Relaxed structures: Ba3ZrTi2O9

In Ba3ZrTi2O9, one O atom in 18 (next to 1 Ti) was replaced by H, F or S. All runs used one cell of 30 atoms, in which the atoms and the lattice relaxed.

Ba3ZrTi2O9 (Amm2), relaxed in r2SCAN+D3(BJ)-ATM:
{"group": "Amm2", "cell": {"a": 12.024, "b": 5.821, "c": 5.86}, "sites": [["Ba", "2b", 0.5, 0, 0.0083], ["Ba", "4c", 0.1746, 0, 0.0019], ["O", "2b", 0.5, 0, 0.4804], ["O", "4c", 0.1768, 0, 0.4836], ["O", "4d", 0, 0.2497, 0.7426], ["O", "8f", 0.3372, 0.2396, 0.7308], ["Ti", "4c", 0.3377, 0, 0.5253], ["Zr", "2a", 0, 0, 0.4946]]}

H substituting for O (next to 1 Ti) in Ba3ZrTi2O9 (Amm2), 1 in 18, spin-polarized, relaxed in r2SCAN:
30
Lattice="-0.0052 5.8234 -0.0001 -5.8367 0.0051 -0.0119 -0.0251 -0.0001 12.0796" pbc="T T T"
O -4.5 1.381 1.949
Zr -2.958 0.002 2.037
O -1.584 1.532 2.024
Zr -0.042 2.91 2.042
O -4.348 4.289 2.023
O -1.429 4.445 2.057
Ba -5.844 0.005 4.156
O -3.027 0.02 4.156
Ba -2.924 2.92 4.161
O -0.068 2.879 4.164
Ti -2.821 0.015 6.109
O -1.564 1.397 6.11
O -4.473 1.517 6.141
Ti -5.737 2.922 6.105
O -4.491 4.314 6.102
O -1.564 4.425 6.086
Ba -2.911 2.942 8.056
O -0.127 2.927 8.094
O -2.992 5.785 8.087
Ba -0.026 5.817 8.063
Ti -3.022 0.142 10.033
O -1.541 1.413 10.041
O -4.426 1.473 10.047
Ti -5.755 2.863 10.027
O -4.487 4.341 10.035
H -1.531 4.373 10.031
Ba -2.956 2.94 12.007
O -0.133 2.943 11.971
O -2.955 5.76 11.965
Ba -0.076 5.815 12.007

H substituting for O (next to 1 Ti) in Ba3ZrTi2O9 (Amm2), 1 in 18, spin-polarized, relaxed in PBEsol:
30
Lattice="-0.0197 5.7463 0.0006 -5.7491 0.0197 -0.0122 -0.024 0.0013 12.0797" pbc="T T T"
O -4.551 1.256 1.942
O -1.684 1.641 2.016
Zr -0.05 2.872 2.048
O -4.167 4.122 2.016
Zr -2.934 5.755 2.042
O -1.298 4.509 2.052
O -2.956 0.037 4.15
O -0.047 2.849 4.157
Ba -2.908 2.885 4.186
Ba -0.043 5.746 4.193
O -1.502 1.417 6.116
Ti -5.738 2.885 6.105
O -4.4 4.314 6.109
O -1.53 4.338 6.093
Ti -2.873 5.748 6.11
O -4.384 1.489 6.152
Ba -2.901 2.899 8.038
Ba -0.064 5.735 8.046
O -0.111 2.906 8.108
O -2.928 5.723 8.101
Ti -2.999 0.118 10.031
O -1.5 1.419 10.04
O -4.363 1.463 10.04
Ti -5.706 2.824 10.025
O -4.405 4.322 10.033
H -1.521 4.306 10.029
Ba -2.926 2.902 12.003
O -0.125 2.92 11.966
O -2.909 5.7 11.961
Ba -0.095 5.732 12

H substituting for O (next to 1 Ti) in Ba3ZrTi2O9 (Amm2), 1 in 18, spin-polarized, relaxed in r2SCAN+D3(BJ)-ATM:
30
Lattice="-0.0101 5.8005 -0.0001 -5.8106 0.0101 -0.0118 -0.0251 -0.0001 12.0702" pbc="T T T"
O -4.494 1.365 1.944
O -1.591 1.543 2.022
Zr -0.045 2.898 2.042
O -4.316 4.262 2.022
Zr -2.956 5.805 2.037
O -1.412 4.442 2.057
O -3.007 0.029 4.152
Ba -2.919 2.909 4.161
O -0.063 2.872 4.16
Ba -0.022 5.798 4.167
Ti -2.822 0.01 6.104
O -1.547 1.402 6.105
O -4.451 1.51 6.14
Ti -5.729 2.908 6.101
O -4.466 4.311 6.098
O -1.56 4.402 6.081
Ba -2.908 2.928 8.049
O -0.124 2.925 8.089
O -2.971 5.769 8.082
Ba -0.039 5.789 8.056
Ti -3.019 0.127 10.026
O -1.525 1.421 10.034
O -4.41 1.47 10.038
Ti -5.747 2.846 10.019
O -4.458 4.338 10.028
H -1.529 4.357 10.022
Ba -2.95 2.926 11.996
O -0.131 2.941 11.96
O -2.938 5.743 11.955
Ba -0.084 5.788 11.996

F substituting for O (next to 1 Ti) in Ba3ZrTi2O9 (Amm2), 1 in 18, spin-polarized, relaxed in r2SCAN:
30
Lattice="-0.016 5.8309 -0.0005 -5.8447 0.0161 -0.0112 -0.0267 -0.0011 12.0949" pbc="T T T"
O -4.475 1.424 1.976
O -1.556 1.499 2.021
Zr -0.048 2.912 2.05
O -4.4 4.336 2.02
O -1.477 4.415 2.034
Zr -2.981 5.838 2.044
O -3.021 0.01 4.158
Ba -0.01 -0.001 4.17
Ba -2.937 2.928 4.162
O -0.082 2.886 4.164
Ti -2.824 0.024 6.121
O -1.58 1.409 6.118
O -4.49 1.524 6.128
Ti -5.75 2.939 6.116
O -4.514 4.331 6.11
O -1.581 4.431 6.103
Ba -5.859 0.019 8.05
Ba -2.918 2.954 8.048
O -0.111 2.901 8.098
O -3.025 5.811 8.09
Ti -3.025 0.174 10.047
Ti -5.742 2.886 10.041
O -4.499 4.344 10.045
O -1.564 1.414 10.051
O -4.432 1.485 10.059
F -1.531 4.38 10.051
O -0.117 2.911 11.99
O -3.004 5.79 11.987
Ba -0.082 5.828 12.047
Ba -2.967 2.948 12.052

F substituting for O (next to 1 Ti) in Ba3ZrTi2O9 (Amm2), 1 in 18, spin-polarized, relaxed in PBEsol (doubtful):
30
Lattice="-0.0301 5.7512 0.0002 -5.753 0.0302 -0.0113 -0.0259 0.0005 12.0906" pbc="T T T"
Zr -2.917 0.016 2.045
O -4.557 1.266 1.977
O -1.687 1.645 2.02
O -4.179 4.135 2.021
O -1.313 4.509 2.028
Zr -0.054 2.874 2.051
O -2.944 0.035 4.154
Ba -2.92 2.887 4.188
O -0.06 2.866 4.16
Ba -0.058 5.744 4.195
O -1.496 1.431 6.121
O -4.392 1.497 6.137
Ti -5.759 2.878 6.109
O -4.402 4.334 6.113
O -1.544 4.346 6.114
Ti -2.9 5.742 6.115
Ba -2.916 2.898 8.031
Ba -0.075 5.737 8.038
O -0.089 2.889 8.109
O -2.961 5.761 8.102
Ti -3.019 0.131 10.04
O -1.501 1.43 10.049
O -4.367 1.475 10.047
Ti -5.71 2.822 10.033
O -4.41 4.338 10.042
F -1.527 4.315 10.041
Ba -2.937 2.908 12.03
O -0.098 2.893 11.984
O -2.952 5.743 11.979
Ba -0.103 5.742 12.024

F substituting for O (next to 1 Ti) in Ba3ZrTi2O9 (Amm2), 1 in 18, spin-polarized, relaxed in r2SCAN+D3(BJ)-ATM:
30
Lattice="-0.0194 5.8085 -0.0006 -5.8188 0.0195 -0.0108 -0.0274 -0.0013 12.0797" pbc="T T T"
O -4.499 1.378 1.971
O -1.593 1.539 2.018
Zr -0.05 2.901 2.048
O -4.338 4.278 2.02
O -1.43 4.441 2.032
Zr -2.971 5.817 2.042
O -3.003 0.017 4.154
Ba -2.93 2.917 4.163
O -0.078 2.878 4.16
Ba -0.033 5.806 4.169
Ti -2.826 0.019 6.113
O -1.56 1.408 6.111
O -4.462 1.52 6.124
Ti -5.741 2.926 6.108
O -4.486 4.325 6.103
O -1.571 4.409 6.097
Ba -2.917 2.939 8.037
Ba -0.043 5.807 8.049
O -0.11 2.898 8.09
O -3.008 5.794 8.082
Ti -3.024 0.161 10.034
O -1.547 1.418 10.039
O -4.415 1.481 10.046
Ti -5.734 2.867 10.028
O -4.475 4.341 10.032
F -1.53 4.363 10.037
Ba -2.961 2.935 12.031
O -0.116 2.907 11.974
O -2.988 5.773 11.97
Ba -0.09 5.802 12.025

S substituting for O (next to 1 Ti) in Ba3ZrTi2O9 (Amm2), 1 in 18, relaxed in r2SCAN:
30
Lattice="-0.0308 5.9715 0.0038 -6.0054 0.031 -0.0148 -0.0198 0.008 12.0312" pbc="T T T"
Ba -5.981 0.097 0.026
Ba -3.074 2.993 0.073
O -1.582 4.488 1.95
Zr -3.036 0.023 2.047
O -1.553 1.497 2.04
Zr -0.045 2.99 2.049
O -4.587 4.514 2.042
O -4.552 1.536 2.165
Ba -2.986 3.009 4.117
O -0.198 3.053 4.149
O -3.102 5.931 4.147
Ba -6.007 5.994 4.111
O -4.645 1.623 5.941
O -1.629 1.419 6.046
Ti -5.833 3.005 6.053
O -4.663 4.417 6.051
O -1.664 4.592 6.139
Ti -2.841 5.986 6.087
Ba -5.933 0.07 7.936
Ba -2.997 2.985 7.915
O -3.213 0.117 7.984
O -0.039 2.858 8.009
Ti -3.079 0.307 10.003
O -4.667 1.43 9.969
O -1.781 1.493 10.011
Ti -5.779 3.006 9.978
O -4.593 4.31 9.97
S -1.587 4.492 10.034
O -3.241 0.141 11.967
O -5.96 2.877 11.958

S substituting for O (next to 1 Ti) in Ba3ZrTi2O9 (Amm2), 1 in 18, relaxed in PBEsol:
30
Lattice="-0.0367 5.92 0.0042 -5.9515 0.037 -0.0143 -0.0204 0.0088 11.9677" pbc="T T T"
Ba -5.927 0.103 0.026
Ba -3.049 2.971 0.07
O -1.578 4.446 1.924
Zr -3.009 0.025 2.035
O -1.537 1.484 2.029
Zr -0.048 2.965 2.038
O -4.556 4.487 2.029
O -4.509 1.532 2.167
Ba -2.961 2.983 4.099
O -0.21 3.04 4.127
Ba -5.954 5.948 4.094
O -3.078 5.872 4.125
O -4.6 1.607 5.905
O -1.608 1.42 6.013
Ti -5.795 2.987 6.023
O -4.615 4.399 6.023
O -1.644 4.542 6.116
Ti -2.831 5.932 6.055
Ba -5.88 0.074 7.893
O -3.186 0.122 7.945
Ba -2.97 2.96 7.877
O -0.049 2.832 7.967
Ti -3.057 0.302 9.949
O -4.644 1.408 9.913
Ti -5.738 2.981 9.926
O -4.543 4.287 9.915
O -1.758 1.498 9.96
S -1.576 4.459 9.984
O -3.222 0.149 11.905
O -5.907 2.854 11.894

S substituting for O (next to 1 Ti) in Ba3ZrTi2O9 (Amm2), 1 in 18, relaxed in r2SCAN+D3(BJ)-ATM:
30
Lattice="-0.0348 5.9505 0.0036 -5.9818 0.0351 -0.0146 -0.0201 0.0075 12.0122" pbc="T T T"
Ba -5.96 0.098 0.022
Ba -3.065 2.983 0.073
O -1.578 4.473 1.946
Zr -3.025 0.024 2.043
O -1.547 1.492 2.037
Zr -0.048 2.979 2.045
O -4.57 4.501 2.038
O -4.535 1.533 2.162
Ba -2.981 2.998 4.111
O -0.198 3.043 4.143
O -3.092 5.912 4.141
Ba -5.991 5.977 4.106
O -4.627 1.617 5.933
O -1.621 1.419 6.037
Ti -5.819 2.998 6.044
O -4.643 4.411 6.042
O -1.657 4.572 6.129
Ti -2.841 5.964 6.077
Ba -5.915 0.072 7.926
Ba -2.992 2.974 7.902
O -3.198 0.117 7.973
O -0.041 2.851 7.997
Ti -3.066 0.305 9.986
O -4.644 1.433 9.952
O -1.759 1.487 9.993
Ti -5.762 2.999 9.963
O -4.58 4.311 9.956
S -1.59 4.472 10.018
O -3.225 0.142 11.948
O -5.94 2.872 11.938
